Relaxed structures: Ca2ScOsO6

In Ca2ScOsO6, one Sc atom in 4 was replaced by Y or Dy. All runs used one cell of 40 atoms, in which the atoms and the lattice relaxed.

Ca2ScOsO6 (P21/c), spin-polarized, not the ground state, relaxed in HSEsol:
{"group": "P2_1/c", "cell": {"a": 5.404, "b": 5.563, "c": 9.414, "beta": 124.86}, "sites": [["Ca", "4e", 0.2629, 0.052, 0.7497], ["O", "4e", 0.1648, 0.031, 0.2586], ["O", "4e", 0.259, 0.6971, 0.0479], ["O", "4e", 0.3574, 0.213, 0.0506], ["Os", "2d", 0.5, 0, 0.5], ["Sc", "2a", 0, 0, 0]]}

Y substituting for Sc in Ca2ScOsO6 (P21/c), 1 in 4, spin-polarized, not the ground state, relaxed in HSE06:
{"group": "P-1", "cell": {"a": 7.862, "b": 7.869, "c": 9.544, "alpha": 113.51, "beta": 113.29, "gamma": 91.75}, "sites": [["Ca", "2i", 0.1403, 0.0959, 0.2479], ["Ca", "2i", 0.1515, 0.5969, 0.2436], ["Ca", "2i", 0.3382, 0.89, 0.7508], ["Ca", "2i", 0.3552, 0.412, 0.7535], ["O", "2i", 0.0236, 0.2187, 0.4528], ["O", "2i", 0.0291, 0.7283, 0.0435], ["O", "2i", 0.0984, 0.5685, 0.7569], ["O", "2i", 0.1783, 0.9633, 0.9446], ["O", "2i", 0.1892, 0.1493, 0.7398], ["O", "2i", 0.2001, 0.917, 0.4371], ["O", "2i", 0.2836, 0.5743, 0.546], ["O", "2i", 0.3181, 0.5357, 0.0474], ["O", "2i", 0.3192, 0.3471, 0.2583], ["O", "2i", 0.3984, 0.9378, 0.2306], ["O", "2i", 0.467, 0.7673, 0.949], ["O", "2i", 0.4736, 0.2914, 0.5537], ["Os", "1b", 0, 0, 0.5], ["Os", "1h", 0.5, 0.5, 0.5], ["Os", "2i", 0.2488, 0.7507, 0.9974], ["Sc", "1g", 0, 0.5, 0.5], ["Sc", "2i", 0.2513, 0.2496, 0.9988], ["Y", "1f", 0.5, 0, 0.5]]}

Y substituting for Sc in Ca2ScOsO6 (P21/c), 1 in 4, spin-polarized, not the ground state, relaxed in PBEsol:
{"group": "P-1", "cell": {"a": 7.837, "b": 7.847, "c": 9.498, "alpha": 113.42, "beta": 113.17, "gamma": 91.97}, "sites": [["Ca", "2i", 0.1408, 0.0933, 0.2469], ["Ca", "2i", 0.1534, 0.5954, 0.2427], ["Ca", "2i", 0.3359, 0.8907, 0.7513], ["Ca", "2i", 0.3546, 0.4144, 0.7544], ["O", "2i", 0.0236, 0.2188, 0.4509], ["O", "2i", 0.0284, 0.7275, 0.045], ["O", "2i", 0.0969, 0.5664, 0.7562], ["O", "2i", 0.1763, 0.9638, 0.9437], ["O", "2i", 0.1918, 0.1506, 0.7403], ["O", "2i", 0.1992, 0.9143, 0.4345], ["O", "2i", 0.2839, 0.5761, 0.5476], ["O", "2i", 0.317, 0.3456, 0.2577], ["O", "2i", 0.3202, 0.5353, 0.0484], ["O", "2i", 0.4001, 0.9409, 0.2315], ["O", "2i", 0.4677, 0.7682, 0.9478], ["O", "2i", 0.4738, 0.2917, 0.5562], ["Os", "1b", 0, 0, 0.5], ["Os", "1h", 0.5, 0.5, 0.5], ["Os", "2i", 0.2487, 0.7507, 0.9974], ["Sc", "1g", 0, 0.5, 0.5], ["Sc", "2i", 0.2513, 0.2496, 0.9986], ["Y", "1f", 0.5, 0, 0.5]]}

Y substituting for Sc in Ca2ScOsO6 (P21/c), 1 in 4, spin-polarized, not the ground state, relaxed in r2SCAN:
{"group": "P-1", "cell": {"a": 7.873, "b": 7.88, "c": 9.548, "alpha": 113.45, "beta": 113.24, "gamma": 91.89}, "sites": [["Ca", "2i", 0.1411, 0.0944, 0.2476], ["Ca", "2i", 0.1528, 0.5959, 0.2434], ["Ca", "2i", 0.3366, 0.8906, 0.7508], ["Ca", "2i", 0.3544, 0.4135, 0.7536], ["O", "2i", 0.0241, 0.2189, 0.4518], ["O", "2i", 0.0289, 0.7275, 0.0446], ["O", "2i", 0.0974, 0.5673, 0.7565], ["O", "2i", 0.1767, 0.9636, 0.9441], ["O", "2i", 0.1908, 0.1503, 0.7404], ["O", "2i", 0.1996, 0.9151, 0.4358], ["O", "2i", 0.2836, 0.5756, 0.5468], ["O", "2i", 0.3179, 0.3461, 0.2577], ["O", "2i", 0.3199, 0.5357, 0.0482], ["O", "2i", 0.3995, 0.9399, 0.2312], ["O", "2i", 0.4674, 0.7684, 0.9483], ["O", "2i", 0.4731, 0.2915, 0.555], ["Os", "1b", 0, 0, 0.5], ["Os", "1h", 0.5, 0.5, 0.5], ["Os", "2i", 0.2488, 0.7509, 0.9975], ["Sc", "1g", 0, 0.5, 0.5], ["Sc", "2i", 0.2513, 0.2496, 0.9987], ["Y", "1f", 0.5, 0, 0.5]]}

Y substituting for Sc in Ca2ScOsO6 (P21/c), 1 in 4, spin-polarized, not the ground state, relaxed in HSEsol:
{"group": "P-1", "cell": {"a": 7.801, "b": 7.808, "c": 9.464, "alpha": 113.48, "beta": 113.27, "gamma": 91.82}, "sites": [["Ca", "2i", 0.1407, 0.095, 0.2479], ["Ca", "2i", 0.1524, 0.5964, 0.2434], ["Ca", "2i", 0.3373, 0.8901, 0.7507], ["Ca", "2i", 0.355, 0.4129, 0.7537], ["O", "2i", 0.0236, 0.2188, 0.4523], ["O", "2i", 0.029, 0.7281, 0.044], ["O", "2i", 0.0979, 0.5678, 0.7568], ["O", "2i", 0.1776, 0.9633, 0.9441], ["O", "2i", 0.1903, 0.1496, 0.74], ["O", "2i", 0.1995, 0.916, 0.4359], ["O", "2i", 0.2836, 0.5747, 0.5463], ["O", "2i", 0.3187, 0.3466, 0.258], ["O", "2i", 0.3189, 0.5357, 0.0478], ["O", "2i", 0.3989, 0.9392, 0.2309], ["O", "2i", 0.4671, 0.7676, 0.9486], ["O", "2i", 0.4735, 0.2916, 0.5546], ["Os", "1b", 0, 0, 0.5], ["Os", "1h", 0.5, 0.5, 0.5], ["Os", "2i", 0.2487, 0.7508, 0.9974], ["Sc", "1g", 0, 0.5, 0.5], ["Sc", "2i", 0.2512, 0.2495, 0.9986], ["Y", "1f", 0.5, 0, 0.5]]}
